Trigonal Ni2CoCuSn4 from first principles

This crystal was derived from Ni2AuCuSn4 (P-3m1; itself made from NiAuSn2 by substitution) by replacing Au by Co.

How was it computed?
r2SCAN: meta-GGA DFT (our DFT code), gave the structure
HSE06: hybrid DFT (our DFT code), relaxed for itself
PBEsol: plane-wave DFT (our DFT code), relaxed for itself

Computing times, on virtual CPUs of a shared AMD EPYC server
Method | k-points | One run
r2SCAN (our DFT code) | 10×10×4 | 60 s on 1 CPU
PBEsol (our DFT code) | 10×10×4 | 59 s on 1 CPU
r2SCAN (our DFT code, second run) | 10×10×4 | 37 s on 1 CPU
SCAN+rVV10 (VASP) | 10×10×4 | not given
HSE06 (our DFT code) | 8×8×3 | 44 s on 4 CPUs
One run is the wall time to compute the 8-atom cell from scratch, at fixed geometry with those k-points, plus any analysis of its bands, orbitals and charges, which differs between methods.

The properties listed below are for a state with no moment on Co or Ni. HSE06 tends to make a metal's bands too wide and its moments too large, so a GGA is often nearer to measurement. The density of states is a broadened average over interpolated bands, and can be 20% or more from the value at the Fermi level itself.

Where are the atoms?
{"space_group": "P-3m1 (No. 164)", "abc_angstrom": [3.988, 3.988, 10.036], "angles": [90, 90, 120], "sites": [["Ni", "2c", 0, 0, 0.2513], ["Cu", "1a", 0, 0, 0], ["Sn", "2d", 0.6667, 0.3333, 0.136], ["Sn", "2d", 0.3333, 0.6667, 0.3796], ["Co", "1b", 0, 0, 0.5]]}

What does the calculation predict?
Property | Method and value
Formation energy (eV/atom) | r2SCAN gives −0.061, HSE06 gives −0.056, PBEsol gives −0.182
Volume per atom (Å³) | r2SCAN gives 17.28, HSE06 gives 17.25, PBEsol gives 17.02
Bulk modulus (GPa) | PBEsol gives 122
Density of states at E_F (states/eV per atom) | r2SCAN gives 0.56, HSE06 gives 0.42, PBEsol gives 0.60
Shear modulus (GPa) | PBEsol gives 54
Debye temperature from elasticity (K) | PBEsol gives 321

It has no band gap in r2SCAN, and the states at the Fermi level are mainly Sn p, Co d and Ni d. It has none in HSE06 either.

What is known of its stability?
At 0 K, PBEsol finds no imaginary vibration at the zone centre.